Orthorhombic WRu3N4 from first principles

WRu3N4 was modelled from WMo3N4 (Cmm2; itself made from MoN by substitution) by replacing Mo by Ru.

Method
The geometry is from PBEsol (420 eV cutoff) under symmetry constraints. Values from the hybrid HSE06, the machine-learned potential PET-OMat-S and r2SCAN follow a separate relaxation.

Computing times, on virtual CPUs of a shared AMD EPYC server
Method | k-points | One run
PBEsol | 10×10×8 | 82 s on 1 CPU
r2SCAN | 10×10×8 | 2 min on 1 CPU
HSE06 | 8×8×7 | 79 s on 6 CPUs
PET-OMat-S | n/a | under 1 s on 1 CPU
One run is the wall time to compute the 8-atom cell from scratch, at fixed geometry with those k-points, plus any analysis of its bands, orbitals and charges, which differs between methods.

An atom moved by 1.2 Å as the cell relaxed, so its bonds may not be those that it was built with. The cell's proportions changed by 39% as it relaxed. A machine-learned potential finds that this structure, once disturbed, distorts and gains at least 55 meV per atom. HSE06 tends to make a metal's bands too wide and its moments too large, so a GGA is often nearer to measurement. The density of states is a broadened average over interpolated bands, and can be 20% or more from the value at the Fermi level itself.

Structure
Orthorhombic, Cmm2 (No. 35), with a = 5.269 Å, b = 5.385 Å, c = 6.360 Å
N 4c (1/4, 1/4, 0.447), 4d (0.261, 0, 0.826)
Ru 4e (0, 0.245, 0.949), 2a (0, 0, 0.317)
W 2b (0, 1/2, 0.572)

Properties
Method | Formation energy (eV/atom) | Volume per atom (Å³) | Density of states at E_F (states/eV per atom) | Highest phonon at Γ (cm⁻¹)
PBEsol | 0.268 | 11.28 | 0.58 | 695
HSE06 | 0.428 | 11.32 | 0.21 | n/a
PET-OMat-S | 0.301 | 11.63 | n/a | 658
r2SCAN | 0.296 | 11.49 | 0.49 | n/a

It has no band gap in PBEsol, and the states at the Fermi level are mainly Ru d. It has none in HSE06 either.

Stability
At 0 K, PBEsol finds it unstable, with imaginary vibration at the zone centre (down to 97i cm⁻¹). In PBEsol it is unstable against its elements.